Crystal record: Mo2Co3Si4 (Imm2)

The starting structure is that of CoSi2 (Fm-3m), with 1/3 of the Si replaced by Mo in one ordered arrangement.

Method
We optimised the atoms and lattice with plane-wave r2SCAN in VASP, keeping the symmetry. For comparison we relaxed it with PBEsol (VASP) and the machine-learned potential MACE-MPA-0.

Computing times, on virtual CPUs of a shared Intel Xeon server
Method | k-points | One run
r2SCAN (VASP) | 8×8×8 | not given
r2SCAN (GPAW) | 8×8×8 | 8.2 min on 8 CPUs
PBEsol (VASP) | 8×8×8 | not given
mBEEF (VASP) | 8×8×8 | not given
LAK (VASP) | 8×8×8 | not given
MACE-MPA-0 | n/a | under 1 s on 1 CPU
One run is the wall time to compute the 9-atom cell from scratch, at fixed geometry with those k-points, plus any analysis of its bands, orbitals and charges, which differs between methods.

The properties listed below are for a state with no moment on Co. The density of states is a broadened average over interpolated bands, and can be 20% or more from the value at the Fermi level itself.

Properties
Property | Method and value
Formation energy (eV/atom) | r2SCAN gives −0.294, PBEsol gives −0.418, MACE-MPA-0 gives −0.263
Volume per atom (Å³) | r2SCAN gives 13.54, PBEsol gives 13.43, MACE-MPA-0 gives 14.00
Bulk modulus (GPa) | MACE-MPA-0 gives 201
Density of states at E_F (states/eV per atom) | r2SCAN gives 0.74, PBEsol gives 0.78

It has no band gap in r2SCAN, and the states at the Fermi level are mainly Mo d and Co d.

Stability
At 0 K, MACE-MPA-0 finds no imaginary vibration in a supercell of 72 atoms.

Structure
data_Mo2Co3Si4
_symmetry_space_group_name_H-M 'Imm2'
_symmetry_Int_Tables_number 44
_cell_length_a 3.846
_cell_length_b 11.59
_cell_length_c 5.466
_cell_angle_alpha 90
_cell_angle_beta 90
_cell_angle_gamma 90
loop_
_atom_site_label
_atom_site_fract_x
_atom_site_fract_y
_atom_site_fract_z
Si1 0 0.337 0.7515
Si2 0 0 0.2499
Si3 0 0 0.7439
Co1 0 0.1646 0.0006
Co2 0.5 0 0.4986
Mo1 0 0.3326 0.2517